GaAl4PAs4 (Imm2)

The starting structure is that of AlAs (F-43m), with 1/5 of the As replaced by P and 1/5 of the Al replaced by Ga in one ordered arrangement.

The geometry is from r2SCAN (VASP, 520 eV cutoff) under symmetry constraints. Single-point runs followed with the hybrid HSE06 (VASP). Values from PBEsol (VASP) and the machine-learned potential PET-OMAD-S follow a separate relaxation.

Computing times, on virtual CPUs of a shared AMD EPYC server
Method | k-points | One run
r2SCAN (VASP) | 8×8×8 | 4.2 min on 8 CPUs
PBEsol (VASP) | 8×8×8 | 4.2 min on 2 CPUs
r2SCAN+D3(BJ) (VASP) | 8×8×8 | 5 min on 6 CPUs
HLE17 (VASP) | 8×8×8 | 3.7 min on 6 CPUs
DD-RSH-CAM (VASP) | 5×5×5 | 24 min on 16 CPUs
HSE06 (VASP) | 5×5×5 | 35 min on 16 CPUs
PET-OMAD-S | n/a | under 1 s on 1 CPU
One run is the wall time to compute the 10-atom cell from scratch, at fixed geometry with those k-points, plus any analysis of its bands, orbitals and charges, which differs between methods. One run of DD-RSH-CAM (VASP) leaves out the run for its permittivity.

The formation energy's elemental references include orthorhombic P.

data_GaAl4PAs4
_symmetry_space_group_name_H-M 'Imm2'
_symmetry_Int_Tables_number 44
_cell_length_a 3.983
_cell_length_b 19.918
_cell_length_c 5.631
_cell_angle_alpha 90
_cell_angle_beta 90
_cell_angle_gamma 90
loop_
_atom_site_label
_atom_site_fract_x
_atom_site_fract_y
_atom_site_fract_z
Al1 0 0.2 0.9975
Al2 0 0.4034 0.9964
P1 0.5 0 0.2501
Ga1 0 0 0.0118
As1 0 0.3014 0.7502
As2 0 0.0986 0.7498

Ga has 2 As at 2.46 and 2 P at 2.40 Å.

At 0 K, PET-OMAD-S finds no imaginary vibration in a supercell of 80 atoms.

Property | r2SCAN | HSE06 | PBEsol | PET-OMAD-S
Band gap (eV) | 1.79 | 2.12 | 1.33 | n/a
Formation energy (eV/atom) | −0.610 | n/a | −0.429 | −0.425
Volume per atom (Å³) | 22.34 | n/a | 22.36 | 22.33
Bulk modulus (GPa) | n/a | n/a | n/a | 69
Harmonic-mean hole mass (m_e) | 0.26 | n/a | 0.23 | n/a

In r2SCAN the gap is indirect; the valence edge is mainly As p.